Relaxed structures: TiMoS4

In TiMoS4, one S atom in 16 (next to 3 Ti) was replaced by N or P. All runs used one cell of 24 atoms, in which the atoms and the lattice relaxed.

N substituting for S (next to 3 Ti) in TiMoS4 (P-6m2), 1 in 16, relaxed in r2SCAN+D3(BJ) (VASP):
{"group": "P3m1", "cell": {"a": 6.488, "c": 12.166}, "sites": [["Mo", "1a", 0, 0, 0.9954], ["Mo", "3d", 0.0002, 0.5001, 0.9954], ["N", "1a", 0, 0, 0.4727], ["S", "1a", 0, 0, 0.6201], ["S", "1b", "1/3", "2/3", 0.1212], ["S", "1b", "1/3", "2/3", 0.8697], ["S", "3d", 0.0018, 0.5009, 0.622], ["S", "3d", 0.333, 0.1665, 0.1212], ["S", "3d", 0.333, 0.1665, 0.8696], ["S", "3d", 0.5002, 0.0005, 0.3704], ["Ti", "1b", "1/3", "2/3", 0.4962], ["Ti", "3d", 0.3497, 0.1749, 0.4963]]}

P substituting for S (next to 3 Ti) in TiMoS4 (P-6m2), 1 in 16, relaxed in r2SCAN+D3(BJ) (VASP):
{"group": "P3m1", "cell": {"a": 6.517, "c": 11.955}, "sites": [["Mo", "1a", 0, 0, 0.0003], ["Mo", "3d", 0.0001, 0.5, 0.0008], ["P", "1a", 0, 0, 0.3783], ["S", "1a", 0, 0, 0.6198], ["S", "1b", "1/3", "2/3", 0.1279], ["S", "1b", "1/3", "2/3", 0.8734], ["S", "3d", 0.0003, 0.5002, 0.3725], ["S", "3d", 0.002, 0.501, 0.6265], ["S", "3d", 0.3317, 0.1659, 0.1281], ["S", "3d", 0.333, 0.1665, 0.8731], ["Ti", "1b", "1/3", "2/3", 0.4984], ["Ti", "3d", 0.3397, 0.1698, 0.4997]]}

P substituting for S (next to 3 Ti) in TiMoS4 (P-6m2), 1 in 16, relaxed in PBE+D3(BJ) (VASP):
{"group": "P3m1", "cell": {"a": 6.448, "c": 11.72}, "sites": [["Mo", "1a", 0, 0, 0.0004], ["Mo", "3d", 0.5, 0, 0.0011], ["P", "1a", 0, 0, 0.3692], ["S", "1a", 0, 0, 0.6268], ["S", "1b", "1/3", "2/3", 0.1319], ["S", "1b", "1/3", "2/3", 0.8699], ["S", "3d", 0.0004, 0.5002, 0.3691], ["S", "3d", 0.0017, 0.5008, 0.6295], ["S", "3d", 0.3313, 0.1657, 0.1322], ["S", "3d", 0.3331, 0.1666, 0.8695], ["Ti", "1b", "1/3", "2/3", 0.497], ["Ti", "3d", 0.336, 0.168, 0.5002]]}
